Relaxed structures from a DFT study of interstitial Mg in InAs (F-43m)

They can include metastable forms and reference structures, such as a clean host or a free molecule. Learned potentials proposed many of the starting structures, and made any amorphous part.

A periodic cell (As27In27Mg, charge +1, net moment 1 μB), relaxed in DD-RSH-CAM:
55
Lattice="9.1235 0 -9.1235 0 9.1235 -9.1235 9.1235 9.1235 0" pbc="T T T"
In 12.166 12.162 -18.24
As 10.641 10.647 -16.733
As 13.7 13.67 -16.687
As 16.733 16.734 -16.731
In 12.162 9.144 -15.209
In 9.138 12.163 -15.205
In 15.201 18.231 -15.211
As 10.649 7.598 -13.701
As 7.584 10.655 -13.703
As 13.682 10.703 -13.685
Mg 13.687 13.65 -13.667
As 10.696 13.668 -13.671
As 16.673 13.686 -13.701
As 13.68 16.663 -13.692
In 12.163 6.095 -12.164
In 9.111 9.126 -12.241
In 15.209 9.142 -12.162
In 18.227 12.169 -12.179
In 9.141 15.207 -12.152
In 12.16 18.23 -12.173
In 6.205 6.212 -12.042
In 12.014 12.015 -12.004
As 10.651 4.55 -10.66
As 13.702 7.592 -10.65
As 4.546 10.654 -10.667
As 7.596 13.686 -10.657
As 13.669 13.686 -10.695
As 7.687 7.679 -10.559
As 16.726 10.655 -10.646
As 10.641 16.735 -10.638
As 10.547 10.528 -10.539
In 9.118 0.014 -9.129
In 9.124 6.002 -9.124
In 6.006 9.127 -9.134
In 12.246 9.118 -9.103
In 9.13 12.228 -9.113
In 15.195 12.169 -9.143
In 6.1 15.207 -9.114
In 12.152 15.208 -9.132
As 10.562 7.671 -7.685
As 7.7 10.533 -7.694
As 7.591 4.549 -7.594
As 4.547 7.597 -7.597
As 13.7 10.661 -7.585
As 10.662 13.695 -7.585
In 12.042 6.189 -6.216
In 6.232 12.023 -6.229
In 3.055 3.055 -6.07
In 6.087 6.096 -6.083
In 9.114 15.207 -6.093
In 9.143 9.121 -6.004
As 4.565 4.583 -4.56
As 7.6 7.593 -4.544
As 10.663 10.662 -4.548
In 6.075 3.051 -3.051
